Relaxed structures: Ga2AlP3

Films of Ga2AlP3 with (010) faces were cut to different thicknesses. Each has the bulk's composition, and bare surfaces. Indices refer to the conventional cell of the ordered crystal (Cc). On the cubic axes of the simpler crystal in which Al and Ga aren't told apart, (010) is of the type {110}. The in-plane lattice was held at the bulk's, and all atoms relaxed.

Ga2AlP3 (Cc), relaxed in HSE06:
{"group": "Cc", "cell": {"a": 6.699, "b": 11.602, "c": 6.699, "beta": 109.47}, "sites": [["Al", "4a", 0.0836, 0.0833, 0.5002], ["Ga", "4a", 0.0832, 0.2502, 0.9999], ["Ga", "4a", 0.0833, 0.4167, 0.5], ["P", "4a", 0.2081, 0.2499, 0.375], ["P", "4a", 0.2081, 0.0833, 0.8749], ["P", "4a", 0.2087, 0.4167, 0.8751]]}

The (010) surface of Ga2AlP3 (Cc), 5.8 Å film, relaxed in HSE06:
12
Lattice="6.6996 0.0007 0 -2.2319 6.3149 0 0 0 16.8561" pbc="T T F"
P 3.536 1.841 6.305
P -0.928 5.002 6.298
Ga 5.606 2.75 6.831
Al 1.144 5.901 6.837
P 0.331 1.737 8.431
Ga 2.598 2.504 8.43
P 2.565 4.895 8.425
Ga -1.868 5.661 8.426
Al 5.61 2.744 10.019
Ga 1.14 5.907 10.025
P 3.538 1.845 10.558
P -0.93 4.999 10.551

The (010) surface of Ga2AlP3 (Cc), 5.8 Å film, relaxed in PBEsol:
12
Lattice="6.6751 0.0005 0 -2.2239 6.294 0 0 0 16.8561" pbc="T T F"
P 3.515 1.847 6.295
P -0.939 4.987 6.295
Ga 5.583 2.74 6.844
Al 1.136 5.885 6.856
P 0.343 1.724 8.421
Ga 2.604 2.487 8.428
P 2.569 4.872 8.435
Ga -1.846 5.633 8.428
Al 5.585 2.739 10
Ga 1.133 5.887 10.012
P 3.51 1.84 10.561
P -0.934 4.994 10.561

The (010) surface of Ga2AlP3 (Cc), 5.8 Å film, relaxed in r2SCAN:
12
Lattice="6.6906 -0.0025 0 -2.232 6.3073 0 0 0 16.8561" pbc="T T F"
P 3.531 1.84 6.304
P -0.932 4.992 6.304
Ga 5.595 2.742 6.833
Al 1.142 5.892 6.834
P 0.331 1.736 8.428
Ga 2.593 2.501 8.428
P 2.561 4.888 8.429
Ga -1.868 5.656 8.428
Al 5.603 2.737 10.022
Ga 1.134 5.897 10.023
P 3.529 1.837 10.552
P -0.93 4.995 10.552

The (010) surface of Ga2AlP3 (Cc), 11.6 Å film, relaxed in HSE06:
24
Lattice="6.6998 0.0008 0 -2.2319 6.3147 0 0 0 22.6367" pbc="T T F"
P 3.495 1.872 6.285
P -0.971 5.029 6.289
Ga 5.53 2.801 6.901
Al 1.061 5.961 6.912
Ga 2.498 2.575 8.325
Ga -1.966 5.735 8.33
P 0.263 1.789 8.438
P 2.499 4.944 8.434
P 3.596 1.802 10.316
P -0.871 4.955 10.318
Al -0.862 2.581 10.387
Ga 1.371 5.741 10.387
Al 2.488 2.581 12.249
Ga -1.979 5.741 12.25
P 0.247 1.802 12.321
P 2.479 4.955 12.319
P 3.613 1.789 14.199
P -0.851 4.944 14.203
Ga -0.852 2.574 14.312
Ga 1.384 5.735 14.307
Ga 2.18 2.801 15.736
Al 4.411 5.962 15.725
P 2.379 5.03 16.348
P 0.145 1.872 16.352

The (010) surface of Ga2AlP3 (Cc), 11.6 Å film, relaxed in PBEsol:
24
Lattice="6.6751 0.0005 0 -2.2239 6.294 0 0 0 22.6367" pbc="T T F"
P 3.474 1.879 6.288
P -0.983 5.016 6.296
Ga 5.502 2.796 6.93
Al 1.047 5.95 6.946
Ga 2.495 2.563 8.333
Ga -1.954 5.711 8.341
P 0.27 1.778 8.441
P 2.497 4.922 8.453
P 3.583 1.79 10.312
P -0.863 4.941 10.319
Al -0.855 2.569 10.389
Ga 1.37 5.72 10.392
Al 2.483 2.569 12.248
Ga -1.967 5.719 12.245
P 0.246 1.789 12.325
P 2.474 4.941 12.318
P 3.607 1.778 14.196
P -0.84 4.922 14.184
Ga -0.842 2.563 14.304
Ga 1.384 5.712 14.295
Ga 2.164 2.796 15.707
Al 4.384 5.95 15.691
P 0.137 1.878 16.348
P 2.354 5.016 16.341

The (010) surface of Ga2AlP3 (Cc), 11.6 Å film, relaxed in r2SCAN:
24
Lattice="6.6908 -0.0025 0 -2.232 6.3071 0 0 0 22.6367" pbc="T T F"
P 3.49 1.872 6.294
P -0.977 5.021 6.301
Ga 5.52 2.795 6.906
Al 1.058 5.952 6.911
Ga 2.494 2.57 8.331
Ga -1.967 5.727 8.339
P 0.263 1.785 8.434
P 2.494 4.936 8.437
P 3.589 1.796 10.317
P -0.871 4.951 10.322
Al -0.862 2.577 10.385
Ga 1.367 5.733 10.386
P 0.244 1.797 12.319
Al 2.484 2.575 12.252
P 2.474 4.949 12.315
Ga -1.978 5.734 12.25
P 3.609 1.784 14.203
P -0.852 4.937 14.199
Ga -0.851 2.572 14.306
Ga 1.379 5.726 14.298
Ga 2.175 2.796 15.731
Al 4.404 5.951 15.725
P 0.145 1.874 16.343
P 2.368 5.019 16.336

The (010) surface of Ga2AlP3 (Cc), 17.3 Å film, relaxed in HSE06:
36
Lattice="6.6998 0.0008 0 -2.2319 6.3147 0 0 0 28.4173" pbc="T T F"
P 3.471 1.89 6.279
P -0.995 5.046 6.281
Ga 5.508 2.817 6.887
Al 1.039 5.977 6.898
Ga 2.478 2.589 8.324
Ga -1.986 5.749 8.326
P 0.242 1.803 8.422
P 2.478 4.96 8.418
P 3.572 1.82 10.319
P -0.895 4.972 10.319
Al -0.887 2.598 10.364
Ga 1.346 5.759 10.363
P 0.235 1.809 12.285
Al 2.467 2.596 12.266
P 2.468 4.964 12.281
Ga -1.998 5.755 12.265
P 3.579 1.813 14.208
Ga -0.888 2.602 14.212
P -0.887 4.97 14.209
Ga 1.346 5.76 14.205
P 0.234 1.806 16.136
P 2.469 4.967 16.133
Ga 2.468 2.598 16.152
Al -1.999 5.753 16.151
P 3.571 1.815 18.099
Ga -0.888 2.602 18.055
P -0.894 4.977 18.098
Al 1.347 5.756 18.053
P 0.244 1.802 20
P 2.476 4.961 19.995
Ga 2.48 2.592 20.091
Ga -1.988 5.746 20.094
Al 5.505 2.82 21.52
Ga 1.042 5.974 21.53
P 3.471 1.889 22.136
P -0.995 5.047 22.138

The (010) surface of Ga2AlP3 (Cc), 17.3 Å film, relaxed in PBEsol:
36
Lattice="6.6751 0.0005 0 -2.2239 6.294 0 0 0 28.4173" pbc="T T F"
P 3.449 1.897 6.293
P -1.009 5.033 6.298
Ga 5.479 2.813 6.926
Al 1.024 5.966 6.941
Ga 2.474 2.578 8.342
Ga -1.974 5.726 8.349
P 0.248 1.793 8.435
P 2.475 4.939 8.446
P 3.557 1.809 10.326
P -0.889 4.959 10.332
Al -0.881 2.588 10.375
Ga 1.344 5.739 10.377
P 0.233 1.798 12.298
Al 2.461 2.585 12.274
P 2.462 4.95 12.289
Ga -1.989 5.734 12.271
P 3.57 1.804 14.215
Ga -0.883 2.593 14.214
P -0.879 4.951 14.203
Ga 1.342 5.741 14.203
P 0.237 1.803 16.128
Ga 2.461 2.587 16.147
P 2.459 4.945 16.119
Al -1.989 5.732 16.143
Ga -0.882 2.591 18.041
Al 1.344 5.735 18.042
P 3.561 1.813 18.086
P -0.893 4.955 18.091
P 0.25 1.791 19.971
P 2.473 4.94 19.982
Ga 2.475 2.579 20.068
Ga -1.976 5.725 20.075
Al 5.473 2.819 21.476
Ga 1.029 5.96 21.491
P 3.441 1.887 22.119
P -1.001 5.044 22.125

The (010) surface of Ga2AlP3 (Cc), 17.3 Å film, relaxed in r2SCAN:
36
Lattice="6.6908 -0.0025 0 -2.232 6.3071 0 0 0 28.4173" pbc="T T F"
P 3.466 1.89 6.292
P -1.001 5.037 6.296
Ga 5.498 2.811 6.898
Al 1.036 5.968 6.902
Ga 2.473 2.585 8.333
Ga -1.987 5.741 8.339
P 0.242 1.8 8.424
P 2.472 4.951 8.426
P 3.564 1.814 10.324
P -0.896 4.968 10.326
Al -0.887 2.594 10.368
Ga 1.342 5.751 10.368
P 0.232 1.804 12.291
Al 2.462 2.59 12.271
P 2.463 4.958 12.283
Ga -1.998 5.748 12.268
P 3.575 1.808 14.212
Ga -0.888 2.599 14.214
P -0.886 4.963 14.206
Ga 1.342 5.751 14.203
P 0.234 1.806 16.134
Ga 2.464 2.593 16.149
P 2.461 4.957 16.127
Al -1.999 5.745 16.146
Ga -0.888 2.599 18.05
Al 1.343 5.747 18.049
P 3.566 1.813 18.091
P -0.897 4.969 18.093
P 0.243 1.799 19.991
P 2.471 4.953 19.994
Ga 2.475 2.587 20.079
Ga -1.988 5.74 20.084
Al 5.497 2.813 21.515
Ga 1.037 5.966 21.52
P 3.461 1.883 22.121
P -0.996 5.045 22.125
